Relaxed structures: MnPtS4

In a sheet of MnPtS4, a fraction x of the S atoms was replaced by Se. Every composition used one cell of 6 atoms with 4 of these sites, and the atoms and the in-plane lattice relaxed.

A sheet of MnPtS4, spin-polarized, relaxed in PBE (VASP):
6
Lattice="3.4709 0 0 0 5.9829 0 0 0 15.5433" pbc="T T F"
S 1.735 1.024 6.487
S 0 3.953 6.487
Pt 0 0 7.772
Mn 1.735 2.991 7.772
S 0 2.029 9.056
S 1.735 4.958 9.057

A sheet of MnPtSeS3, spin-polarized, relaxed in PBE (VASP):
6
Lattice="3.5077 0 0 0 6.0663 0 0 0 15.6473" pbc="T T F"
Se 1.754 1.043 6.417
S 0 4.005 6.583
Pt 0 6.039 7.841
Mn 1.754 3.075 7.87
S 0 2.034 9.082
S 1.754 5.033 9.149

A sheet of MnPtSe2S2, spin-polarized, relaxed in PBE (VASP):
6
Lattice="3.5471 0 0 0 6.1472 0 0 0 15.6858" pbc="T T F"
Se 1.774 1.047 6.397
S 0 4.082 6.628
Pt 0 0 7.843
Mn 1.774 3.073 7.843
S 0 2.064 9.058
Se 1.774 5.099 9.289

A sheet of MnPtSe3S, spin-polarized, relaxed in PBE (VASP):
6
Lattice="3.5998 0 0 0 6.217 0 0 0 15.7244" pbc="T T F"
Se 1.8 1.074 6.439
Se 0 4.117 6.548
Pt 0 0.036 7.865
Mn 1.8 3.044 7.933
S 0 2.098 9.136
Se 1.8 5.171 9.252

A sheet of MnPtSe4, spin-polarized, relaxed in PBE (VASP):
6
Lattice="3.6526 0 0 0 6.2945 0 0 0 15.7629" pbc="T T F"
Se 1.826 1.071 6.513
Se 0 4.165 6.508
Pt 0 0 7.881
Mn 1.826 3.147 7.881
Se 1.826 5.223 9.25
Se 0 2.128 9.255
